Relaxed structures: Ga3Se2S

In Ga3Se2S, one Se atom in 12 (site 4 of 4) was replaced by P, As or Te. All runs used one cell of 36 atoms, in which the atoms and the lattice relaxed.

P substituting for Se (site 4 of 4) in Ga3Se2S (P3m1), 1 in 12, spin-polarized, relaxed in r2SCAN+D3(BJ):
{"group": "P31m", "cell": {"a": 6.428, "c": 23.327}, "sites": [["Ga", "1a", 0, 0, 0.6155], ["Ga", "1a", 0, 0, 0.72], ["Ga", "2b", "1/3", "2/3", 0.6155], ["Ga", "2b", "1/3", "2/3", 0.72], ["Ga", "3c", 0, 0.3334, 0.3841], ["Ga", "3c", 0, 0.3336, 0.2801], ["Ga", "3c", 0, 0.6668, 0.9487], ["Ga", "3c", 0, 0.6807, 0.0534], ["P", "1a", 0, 0, 0.0973], ["S", "3c", 0, 0.3333, 0.5724], ["S", "3c", 0, 0.3334, 0.763], ["Se", "1a", 0, 0, 0.8984], ["Se", "2b", "1/3", "2/3", 0.0981], ["Se", "2b", "1/3", "2/3", 0.8987], ["Se", "3c", 0, 0.6667, 0.4344], ["Se", "3c", 0, 0.6674, 0.2301]]}

P substituting for Se (site 4 of 4) in Ga3Se2S (P3m1), 1 in 12, spin-polarized, relaxed in rVV10:
{"group": "P31m", "cell": {"a": 6.575, "c": 23.327}, "sites": [["Ga", "1a", 0, 0, 0.2795], ["Ga", "1a", 0, 0, 0.3861], ["Ga", "2b", "1/3", "2/3", 0.2795], ["Ga", "2b", "1/3", "2/3", 0.386], ["Ga", "3c", 0, 0.3334, 0.6135], ["Ga", "3c", 0, 0.3336, 0.7196], ["Ga", "3c", 0, 0.6664, 0.0532], ["Ga", "3c", 0, 0.6822, 0.9463], ["P", "1a", 0, 0, 0.9012], ["S", "3c", 0, 0.3333, 0.4298], ["S", "3c", 0, 0.3333, 0.2359], ["Se", "1a", 0, 0, 0.1045], ["Se", "2b", "1/3", "2/3", 0.1045], ["Se", "2b", "1/3", "2/3", 0.9005], ["Se", "3c", 0, 0.6667, 0.5621], ["Se", "3c", 0, 0.6675, 0.7709]]}

P substituting for Se (site 4 of 4) in Ga3Se2S (P3m1), 1 in 12, spin-polarized, relaxed in r2SCAN+rVV10:
{"group": "P31m", "cell": {"a": 6.43, "c": 23.321}, "sites": [["Ga", "1a", 0, 0, 0.6154], ["Ga", "1a", 0, 0, 0.7201], ["Ga", "2b", "1/3", "2/3", 0.6154], ["Ga", "2b", "1/3", "2/3", 0.72], ["Ga", "3c", 0, 0.3194, 0.0534], ["Ga", "3c", 0, 0.3333, 0.9486], ["Ga", "3c", 0, 0.6664, 0.2801], ["Ga", "3c", 0, 0.6666, 0.3843], ["P", "1a", 0, 0, 0.0974], ["S", "3c", 0, 0.6666, 0.7631], ["S", "3c", 0, 0.6667, 0.5722], ["Se", "1a", 0, 0, 0.8982], ["Se", "2b", "1/3", "2/3", 0.0983], ["Se", "2b", "1/3", "2/3", 0.8984], ["Se", "3c", 0, 0.3326, 0.2299], ["Se", "3c", 0, 0.3333, 0.4347]]}

As substituting for Se (site 4 of 4) in Ga3Se2S (P3m1), 1 in 12, relaxed in r2SCAN+D3(BJ):
{"group": "P31m", "cell": {"a": 6.443, "c": 23.341}, "sites": [["As", "1a", 0, 0, 0.1004], ["Ga", "1a", 0, 0, 0.6153], ["Ga", "1a", 0, 0, 0.7198], ["Ga", "2b", "1/3", "2/3", 0.6153], ["Ga", "2b", "1/3", "2/3", 0.7198], ["Ga", "3c", 0, 0.3333, 0.3847], ["Ga", "3c", 0, 0.3334, 0.2806], ["Ga", "3c", 0, 0.6659, 0.948], ["Ga", "3c", 0, 0.6745, 0.0525], ["S", "3c", 0, 0.3333, 0.5724], ["S", "3c", 0, 0.3334, 0.7625], ["Se", "1a", 0, 0, 0.8983], ["Se", "2b", "1/3", "2/3", 0.0978], ["Se", "2b", "1/3", "2/3", 0.8979], ["Se", "3c", 0, 0.6666, 0.4347], ["Se", "3c", 0, 0.6672, 0.2308]]}

As substituting for Se (site 4 of 4) in Ga3Se2S (P3m1), 1 in 12, relaxed in rVV10:
{"group": "P31m", "cell": {"a": 6.594, "c": 23.335}, "sites": [["As", "1a", 0, 0, 0.1027], ["Ga", "1a", 0, 0, 0.6138], ["Ga", "1a", 0, 0, 0.7203], ["Ga", "2b", "1/3", "2/3", 0.6138], ["Ga", "2b", "1/3", "2/3", 0.7203], ["Ga", "3c", 0, 0.3333, 0.3871], ["Ga", "3c", 0, 0.3333, 0.2809], ["Ga", "3c", 0, 0.6658, 0.9459], ["Ga", "3c", 0, 0.676, 0.0528], ["S", "3c", 0, 0.3333, 0.7637], ["S", "3c", 0, 0.3333, 0.5703], ["Se", "1a", 0, 0, 0.8952], ["Se", "2b", "1/3", "2/3", 0.099], ["Se", "2b", "1/3", "2/3", 0.8946], ["Se", "3c", 0, 0.6666, 0.4382], ["Se", "3c", 0, 0.6673, 0.2299]]}

As substituting for Se (site 4 of 4) in Ga3Se2S (P3m1), 1 in 12, relaxed in r2SCAN+rVV10:
{"group": "P31m", "cell": {"a": 6.445, "c": 23.333}, "sites": [["As", "1a", 0, 0, 0.8994], ["Ga", "1a", 0, 0, 0.2801], ["Ga", "1a", 0, 0, 0.3847], ["Ga", "2b", "1/3", "2/3", 0.2802], ["Ga", "2b", "1/3", "2/3", 0.3848], ["Ga", "3c", 0, "1/3", 0.6152], ["Ga", "3c", 0, 0.3334, 0.7194], ["Ga", "3c", 0, 0.666, 0.0521], ["Ga", "3c", 0, 0.6745, 0.9475], ["S", "3c", 0, 0.3333, 0.4278], ["S", "3c", 0, 0.3334, 0.2373], ["Se", "1a", 0, 0, 0.102], ["Se", "2b", "1/3", "2/3", 0.1023], ["Se", "2b", "1/3", "2/3", 0.902], ["Se", "3c", 0, 0.6666, 0.5651], ["Se", "3c", 0, 0.6672, 0.7694]]}

Te substituting for Se (site 4 of 4) in Ga3Se2S (P3m1), 1 in 12, relaxed in r2SCAN+D3(BJ):
{"group": "P31m", "cell": {"a": 6.435, "c": 23.925}, "sites": [["Ga", "1a", 0, 0, 0.283], ["Ga", "1a", 0, 0, 0.385], ["Ga", "2b", "1/3", "2/3", 0.283], ["Ga", "2b", "1/3", "2/3", 0.3849], ["Ga", "3c", 0, 0.3328, 0.7118], ["Ga", "3c", 0, 0.3331, 0.6103], ["Ga", "3c", 0, 0.6562, 0.9557], ["Ga", "3c", 0, 0.6637, 0.057], ["S", "3c", 0, 0.3332, 0.2411], ["S", "3c", 0, 0.3334, 0.4269], ["Se", "1a", 0, 0, 0.1046], ["Se", "2b", "1/3", "2/3", 0.1067], ["Se", "2b", "1/3", "2/3", 0.9058], ["Se", "3c", 0, 0.6658, 0.7608], ["Se", "3c", 0, 0.6665, 0.5613], ["Te", "1a", 0, 0, 0.8981]]}

Te substituting for Se (site 4 of 4) in Ga3Se2S (P3m1), 1 in 12, relaxed in rVV10:
{"group": "P31m", "cell": {"a": 6.587, "c": 23.8}, "sites": [["Ga", "1a", 0, 0, 0.6138], ["Ga", "1a", 0, 0, 0.7182], ["Ga", "2b", "1/3", "2/3", 0.6138], ["Ga", "2b", "1/3", "2/3", 0.7182], ["Ga", "3c", 0, 0.3327, 0.2871], ["Ga", "3c", 0, 0.333, 0.3911], ["Ga", "3c", 0, 0.6565, 0.0455], ["Ga", "3c", 0, 0.6638, 0.9416], ["S", "3c", 0, 0.3332, 0.7609], ["S", "3c", 0, 0.3334, 0.571], ["Se", "1a", 0, 0, 0.8928], ["Se", "2b", "1/3", "2/3", 0.0966], ["Se", "2b", "1/3", "2/3", 0.8907], ["Se", "3c", 0, 0.6655, 0.2367], ["Se", "3c", 0, 0.6665, 0.4413], ["Te", "1a", 0, 0, 0.1043]]}

Te substituting for Se (site 4 of 4) in Ga3Se2S (P3m1), 1 in 12, relaxed in r2SCAN+rVV10:
{"group": "P31m", "cell": {"a": 6.437, "c": 23.92}, "sites": [["Ga", "1a", 0, 0, 0.283], ["Ga", "1a", 0, 0, 0.385], ["Ga", "2b", "1/3", "2/3", 0.2829], ["Ga", "2b", "1/3", "2/3", 0.385], ["Ga", "3c", 0, 0.3328, 0.7118], ["Ga", "3c", 0, 0.3331, 0.6102], ["Ga", "3c", 0, 0.656, 0.9557], ["Ga", "3c", 0, 0.6636, 0.0571], ["S", "3c", 0, 0.3332, 0.2409], ["S", "3c", 0, 0.3334, 0.4271], ["Se", "1a", 0, 0, 0.1047], ["Se", "2b", "1/3", "2/3", 0.1069], ["Se", "2b", "1/3", "2/3", 0.9057], ["Se", "3c", 0, 0.6658, 0.7609], ["Se", "3c", 0, 0.6665, 0.5611], ["Te", "1a", 0, 0, 0.898]]}
